Relaxed structures: ScGaAl2N4

In ScGaAl2N4, every Sc atom was replaced by Y or In. Each began in the structure of ScGaAl2N4, and the atoms and the lattice relaxed within its symmetry.

YGaAl2N4 (P-42m), held on the lattice of ScGaAl2N4, relaxed in PBEsol (VASP):
{"group": "P-42m", "cell": {"a": 4.511, "c": 4.563}, "sites": [["Al", "2f", 0, 0.5, 0.5], ["Ga", "1a", 0, 0, 0], ["N", "4n", 0.2318, 0.2318, 0.2795], ["Y", "1d", 0.5, 0.5, 0]]}
